Relaxed structures: Ga2TeSe

A uniaxial stress strained a sheet of Ga2TeSe in its plane, at right angles to a shortest lattice vector. Positive strain is tensile. The atoms and the rest of the lattice relaxed, so that the only stress is the imposed one.

A sheet of Ga2TeSe, relaxed in LDA (SIESTA):
4
Lattice="0 3.8928 0 -3.3712 -1.9464 0 0 0 17.9108" pbc="T T F"
Te 0 0 6.529
Ga -2.247 0 7.868
Ga -2.247 0 10.277
Se 0 0 11.386

A sheet of Ga2TeSe, -1% uniaxial strain in its plane, at right angles to a shortest lattice vector, relaxed in r2SCAN (VASP):
4
Lattice="0 3.9436 0 -3.3732 -1.9718 0 0 0 17.9108" pbc="T T F"
Te -0.001 0 6.527
Ga -2.26 0 7.857
Ga -2.246 0 10.292
Se -3.365 1.972 11.383

A sheet of Ga2TeSe, -1% uniaxial strain in its plane, at right angles to a shortest lattice vector, relaxed in PBEsol (GPAW):
4
Lattice="0 3.9169 0 -3.3501 -1.9584 0 0 0 17.9108" pbc="T T F"
Te -3.347 1.958 6.504
Ga -2.241 0 7.854
Ga -2.235 0 10.292
Se -3.344 1.958 11.41

A sheet of Ga2TeSe, +1% uniaxial strain in its plane, at right angles to a shortest lattice vector, relaxed in r2SCAN (VASP):
4
Lattice="0 3.926 0 -3.4414 -1.963 0 0 0 17.9108" pbc="T T F"
Te -0.002 0 6.541
Ga -2.287 0 7.856
Ga -2.295 0 10.293
Se -0.005 0 11.37

A sheet of Ga2TeSe, +1% uniaxial strain in its plane, at right angles to a shortest lattice vector, relaxed in PBEsol (GPAW):
4
Lattice="0 3.8988 0 -3.4177 -1.9494 0 0 0 17.9108" pbc="T T F"
Te -0.003 0 6.518
Ga -2.271 0 7.853
Ga -2.278 0 10.293
Se -0.005 0 11.396

A sheet of Ga2TeSe, +2% uniaxial strain in its plane, at right angles to a shortest lattice vector, relaxed in r2SCAN (VASP):
4
Lattice="0 3.9183 0 -3.4755 -1.9592 0 0 0 17.9108" pbc="T T F"
Te -0.005 0 6.547
Ga -2.303 0 7.856
Ga -2.317 0 10.293
Se -0.008 0 11.363

A sheet of Ga2TeSe, +2% uniaxial strain in its plane, at right angles to a shortest lattice vector, relaxed in PBEsol (GPAW):
4
Lattice="0 3.891 0 -3.4516 -1.9455 0 0 0 17.9108" pbc="T T F"
Te -0.005 0 6.526
Ga -2.286 0 7.853
Ga -2.3 0 10.293
Se -0.01 0 11.388

A sheet of Ga2TeSe, +2% uniaxial strain in its plane, at right angles to a shortest lattice vector, relaxed in LDA (SIESTA):
4
Lattice="0 3.8762 0 -3.4388 -1.9381 0 0 0 17.9108" pbc="T T F"
Te -0.006 0 6.543
Ga -2.278 0 7.867
Ga -2.291 0 10.278
Se -0.01 0 11.372

A sheet of Ga2TeSe, +2% uniaxial strain in its plane, at right angles to a shortest lattice vector, other dimensions held, relaxed in r2SCAN (VASP):
4
Lattice="0 3.9344 0 -3.4755 -1.9672 0 0 0 17.9108" pbc="T T F"
Te -0.004 0 6.551
Ga -2.306 0 7.856
Ga -2.317 0 10.294
Se -0.007 0 11.36

A sheet of Ga2TeSe, +2% uniaxial strain in its plane, at right angles to a shortest lattice vector, other dimensions held, relaxed in PBEsol (GPAW):
4
Lattice="0 3.9074 0 -3.4516 -1.9537 0 0 0 17.9108" pbc="T T F"
Te -0.004 0 6.529
Ga -2.289 0 7.853
Ga -2.3 0 10.293
Se -0.009 0 11.384
